Relaxed structures: SO3

In SO3, one S atom in 8 was replaced by Be or Pd. All runs used one cell of 32 atoms, in which the atoms and the lattice relaxed.

SO3 (P21/c), relaxed in r2SCAN+rVV10 (VASP) (doubtful: two programs disagree under rev-vdW-DF2):
{"group": "P2_1/c", "cell": {"a": 6.014, "b": 4.02, "c": 8.73, "beta": 109.88}, "sites": [["O", "4e", 0.0026, 0.7274, 0.1635], ["O", "4e", 0.2889, 0.6963, 0.9416], ["O", "4e", 0.2994, 0.1481, 0.2052], ["S", "4e", 0.1826, 0.5235, 0.7954]]}

Pd substituting for S in SO3 (P21/c), 1 in 8, relaxed in r2SCAN+rVV10 (VASP) (doubtful: two programs disagree under rev-vdW-DF2):
32
Lattice="-5.9089 4.2693 0.0294 -5.6509 -3.8868 -0.1943 2.9616 0.1417 8.4369" pbc="T T T"
O -7.723 1.408 0.499
O -1.96 1.379 0.478
O -6.163 -0.875 1.273
O -6.364 3.18 1.341
O -4.548 -3.203 1.409
S -7.408 -1.886 1.528
S -7.521 2.092 1.701
O -4.51 0.76 1.756
O -8.368 -1.212 2.293
S 0.185 -0.049 2.368
S -5.539 0.088 2.423
O -2.576 -1.556 2.481
O -1.09 0.912 2.734
O -6.744 1.111 2.748
O -5.417 -0.653 3.615
O -5.451 3.552 3.6
O -3.32 1.007 4.661
O -3.943 -2.706 5.085
O -7.96 0.066 5.084
O -1.879 -0.747 5.518
O 0.355 1.11 5.692
S -3.002 0.514 5.943
O -6.066 1.91 5.909
S -8.927 0.531 6.009
Pd -5.992 -1.266 6.366
S -1.135 -1.628 6.578
O -4.028 -0.207 6.686
O -2.205 1.361 6.823
O -2.367 -2.692 6.987
O -4.09 3.592 6.988
O -0.931 -0.951 7.791
O -6.535 -0.443 7.792

Pd substituting for S in SO3 (P21/c), 1 in 8, relaxed in rev-vdW-DF2 (VASP) (doubtful: two programs disagree under rev-vdW-DF2):
32
Lattice="-5.9113 4.2618 -0.018 -5.7285 -3.9822 -0.169 2.9948 0.0908 8.6389" pbc="T T T"
O -7.767 1.363 0.463
O -2.019 1.376 0.488
O -6.27 -0.965 1.276
O -6.388 3.147 1.324
O -4.623 -3.322 1.538
S -7.527 -1.976 1.575
O -4.619 0.735 1.68
S -7.587 2.063 1.677
O -8.499 -1.295 2.347
S 0.149 -0.074 2.447
S -5.608 0.04 2.411
O -2.658 -1.547 2.477
O -1.146 0.917 2.783
O -6.847 1.058 2.769
O -5.418 -0.691 3.61
O -5.549 3.509 3.652
O -3.366 0.909 4.911
O -3.592 -2.953 5.012
O -7.761 -0.282 5.344
O -1.856 -0.817 5.722
O 0.211 1.287 5.79
S -8.887 0.389 5.998
O -6.012 1.83 6.021
S -3.025 0.372 6.183
Pd -6.056 -1.388 6.617
S -1.104 -1.753 6.784
O -4.044 -0.42 6.917
O -4.049 3.618 6.981
O -2.291 1.222 7.134
O -2.295 -2.838 7.159
O -0.889 -1.072 8.01
O -6.655 -0.498 7.962
